Crystal record: NiCu2Pt (P4/mmm)

NiCu2Pt was derived from NiCu2Al (P4/mmm) by replacing Al by Pt.

Our DFT code relaxed the cell in r2SCAN, with our DFT code's soft PAW datasets, plane waves to 500 eV, Gaussian smearing of 0.1 eV. A copy was also relaxed with PBEsol (our DFT code).

Computing times, on virtual CPUs of a shared AMD EPYC server
Method | k-points | One run
r2SCAN (our DFT code) | 10×10×10 | 31 s on 1 CPU
PBEsol (our DFT code) | 10×10×10 | 26 s on 1 CPU
TM (VASP) | 10×10×10 | not given
r2SCAN+rVV10 (our DFT code) | 10×10×10 | 22 s on 1 CPU
HSE06 (our DFT code) | 8×8×8 | 59 s on 2 CPUs
HISS (our DFT code) | 8×8×8 | 61 s on 2 CPUs
One run is the wall time to compute the 4-atom cell from scratch, at fixed geometry with those k-points, plus any analysis of its bands, orbitals and charges, which differs between methods.

The properties listed below are for a state with no moment on Ni. The plasma energy is the unscreened one, from the bands' slopes on the Fermi surface, which was sampled on a fine grid of its own, and not on the k-mesh. It is not the plasmon's energy, which is shifted by transitions between bands. Among metals that have been measured, Drude fits to optical data mostly come within 10% of such values for simple and noble metals. They are up to about 40% lower for transition metals and their compounds, and lower still for strongly correlated ones. The mean over directions is a root mean square. Spin-orbit coupling can matter with Pt: in tests on metals with 5d elements, it lowered the plasma energy by 5% typically and 17% at most. The resistivity is only the part that phonons cause in a perfect, ordered crystal, by the Boltzmann equation with harmonic phonons and no thermal expansion. In tests, half of 74 compounds measured 1.1 to 2 times r2SCAN's value, or 1.2 to 2.1 times PBEsol's, in part from their defects. A quarter measured more, carbides often several times as much, and a few about a third less than was computed. Spin-orbit coupling is left out, and can matter with Pt: in tests with Ta, W, Re, Ir and Pt, leaving it out put the resistivity 4 to 36% low. The mean over directions is the inverse of the mean conductivity, and is near a polycrystal's value.

The crystal is tetragonal (P4/mmm). Its primitive cell in extended XYZ format, in Å:
4
Lattice="3.6404 0 0 0 3.6404 0 0 0 3.6934" pbc="T T T"
Pt 1.82 1.82 0
Ni 0 0 0
Cu 0 1.82 1.847
Cu 1.82 0 1.847

Property | Method and value
Formation energy (eV/atom) | r2SCAN gives −0.067, PBEsol gives −0.059
Volume per atom (Å³) | r2SCAN gives 12.24, PBEsol gives 12.08
Resistivity from phonons at 300 K (mean over directions), in μΩ cm | r2SCAN gives 6.00, PBEsol gives 6.58
Drude plasma energy (mean over directions), in eV | r2SCAN gives 6.12, PBEsol gives 6.03

It has no band gap in r2SCAN, and the states at the Fermi level are mainly Ni d and Pt d. It has none in HSE06 or HISS either.

At 0 K, r2SCAN finds no imaginary vibration in a supercell of 256 atoms.